Tetragonal Pd2AuAl3 from first principles

This crystal was modelled from Pd2NiAl3 (P4/mmm) by replacing Ni by Au.

Method
r2SCAN: meta-GGA DFT, gave the structure
HSE06: hybrid DFT, relaxed for itself

Computing times, on virtual CPUs of a shared AMD EPYC server
Method | k-points | One run
r2SCAN | 14×14×5 | 45 s on 1 CPU
r2SCAN+rVV10 | 14×14×5 | 26 s on 1 CPU
HSE12s | 11×11×4 | 36 s on 4 CPUs
HSE06 | 11×11×4 | 34 s on 4 CPUs
One run is the wall time to compute the 6-atom cell from scratch, at fixed geometry with those k-points, plus any analysis of its bands, orbitals and charges, which differs between methods.

The plasma energy is the unscreened one, from the bands' slopes on the Fermi surface, which was sampled on a fine grid of its own, and not on the k-mesh. It is not the plasmon's energy, which is shifted by transitions between bands. Among metals that have been measured, Drude fits to optical data mostly come within 10% of such values for simple and noble metals. They are up to about 40% lower for transition metals and their compounds, and lower still for strongly correlated ones. The mean over directions is a root mean square. Spin-orbit coupling can matter with Au: in tests on metals with 5d elements, it lowered the plasma energy by 5% typically and 17% at most. The resistivity is only the part that phonons cause in a perfect, ordered crystal, by the Boltzmann equation with harmonic phonons and no thermal expansion. In tests, half of 74 compounds measured 1.1 to 2 times r2SCAN's value, or 1.2 to 2.1 times PBEsol's, in part from their defects. A quarter measured more, carbides often several times as much, and a few about a third less than was computed. Spin-orbit coupling is left out, and can matter with Au: in tests with Ta, W, Re, Ir and Pt, leaving it out put the resistivity 4 to 36% low. The mean over directions is the inverse of the mean conductivity, and is near a polycrystal's value. HSE06 tends to make a metal's bands too wide and its moments too large, so a GGA is often nearer to measurement.

Structure
The crystal is tetragonal (P4/mmm). Its primitive cell in POSCAR format:
Pd2AuAl3
1.0
3.095 0 0
0 3.095 0
0 0 9.2588
Al Au Pd
3 1 2
Direct
0.5 0.5 0.5
0.5 0.5 0.1788
0.5 0.5 0.8212
0 0 0
0 0 0.3367
0 0 0.6633

Properties
Formation energy (eV/atom): r2SCAN gives −0.704, HSE06 gives −0.813
Volume per atom (Å³): r2SCAN gives 14.78, HSE06 gives 14.82
Resistivity from phonons at 300 K (mean over directions), in μΩ cm: r2SCAN gives 9.05
Drude plasma energy (mean over directions), in eV: r2SCAN gives 7.75

It has no band gap in r2SCAN. It has none in HSE12s or HSE06 either. The force field EAM has no result, as it relaxes the parent to another structure.

Stability
At 0 K, r2SCAN finds no imaginary vibration in a supercell of 192 atoms.